Relaxed structures: Co2RhNiP2

Hydrostatic pressure was applied to Co2RhNiP2. The atoms and the lattice relaxed at each pressure.

Co2RhNiP2 (P-62m), at 5 GPa, spin-polarized, relaxed in PBE:
{"group": "P-62m", "cell": {"a": 6.006, "c": 6.561}, "sites": [["Co", "6i", 0, 0.6111, 0.2783], ["Ni", "3g", 0, 0.265, 0.5], ["P", "2c", "1/3", "2/3", 0], ["P", "2d", "1/3", "2/3", 0.5], ["P", "2e", 0, 0, 0.2621], ["Rh", "3f", 0, 0.2697, 0]]}

Co2RhNiP2 (P-62m), at 10 GPa, spin-polarized, relaxed in PBE:
{"group": "P-62m", "cell": {"a": 5.986, "c": 6.467}, "sites": [["Co", "6i", 0, 0.6111, 0.2785], ["Ni", "3g", 0, 0.266, 0.5], ["P", "2c", "1/3", "2/3", 0], ["P", "2d", "1/3", "2/3", 0.5], ["P", "2e", 0, 0, 0.2629], ["Rh", "3f", 0, 0.2697, 0]]}

Co2RhNiP2 (P-62m), at 15 GPa, relaxed in PBE:
{"group": "P-62m", "cell": {"a": 5.97, "c": 6.378}, "sites": [["Co", "6i", 0, 0.6113, 0.2788], ["Ni", "3g", 0, 0.2671, 0.5], ["P", "2c", "1/3", "2/3", 0], ["P", "2d", "1/3", "2/3", 0.5], ["P", "2e", 0, 0, 0.2638], ["Rh", "3f", 0, 0.2698, 0]]}
